Relaxed structures: MgGeO3

Films of MgGeO3 with (001) faces were cut to different thicknesses. Each has the bulk's composition, and bare surfaces. Indices refer to the conventional cell of the ordered crystal (C2/m). The in-plane lattice was held at the bulk's, and all atoms relaxed.

The (001) surface of MgGeO3 (C2/m), 6.2 Å film, relaxed in PBEsol (VASP):
10
Lattice="5.7189 0.0001 0 -0.7594 2.8476 0 0 0 17.3185" pbc="T T F"
O 2.153 0.574 6.56
O 5.029 1.341 6.661
Mg 3.45 2.445 6.845
Ge 0.853 1.752 7.434
O 2.498 2.191 8.637
O 0.814 0.217 8.681
Ge 2.459 0.656 9.885
Mg 4.821 2.811 10.474
O 4.001 1.067 10.658
O 1.158 1.834 10.759

The (001) surface of MgGeO3 (C2/m), 12.5 Å film, relaxed in PBEsol (VASP):
20
Lattice="5.7189 0.0001 0 -0.7594 2.8476 0 0 0 23.552" pbc="T T F"
O 2.176 0.58 6.543
O 5.081 1.355 6.698
Mg 3.501 2.459 6.811
Ge 0.91 1.768 7.454
O 2.553 2.206 8.562
O 0.931 0.248 8.755
Ge 2.603 0.694 9.785
O 4.165 1.111 10.439
Mg 4.948 2.845 10.657
O 1.4 1.898 10.818
O 0.263 0.07 12.734
Mg 1.674 1.972 12.895
O 3.217 0.858 13.113
Ge 4.779 1.274 13.767
O 0.732 1.72 14.797
O 4.07 2.61 14.99
Ge 0.753 0.201 16.098
Mg 3.121 2.357 16.741
O 2.301 0.614 16.854
O 5.206 1.388 17.009

The (001) surface of MgGeO3 (C2/m), 18.7 Å film, relaxed in PBEsol (VASP):
30
Lattice="5.7189 0.0001 0 -0.7594 2.8476 0 0 0 29.7855" pbc="T T F"
O 2.163 0.577 6.541
O 5.07 1.352 6.698
Mg 3.491 2.456 6.806
Ge 0.899 1.765 7.454
O 2.546 2.204 8.555
O 0.924 0.246 8.758
Ge 2.598 0.693 9.776
O 4.157 1.108 10.438
Mg 4.939 2.842 10.674
O 1.405 1.9 10.817
O 0.262 0.07 12.733
Mg 1.721 1.984 12.874
O 3.252 0.867 13.155
Ge 4.815 1.284 13.794
O 0.794 1.737 14.72
O 4.181 2.64 15.065
Ge 0.919 0.245 15.991
O 2.482 0.662 16.63
Mg 3.253 2.393 16.912
O -0.247 1.459 17.053
O 3.569 2.477 18.968
Mg 0.035 1.534 19.112
O 1.577 0.421 19.348
Ge 3.135 0.836 20.009
O 4.81 1.283 21.028
O 2.428 2.173 21.23
Ge 4.075 2.612 22.332
Mg 1.484 1.921 22.98
O 0.663 0.177 23.088
O 3.571 0.952 23.245
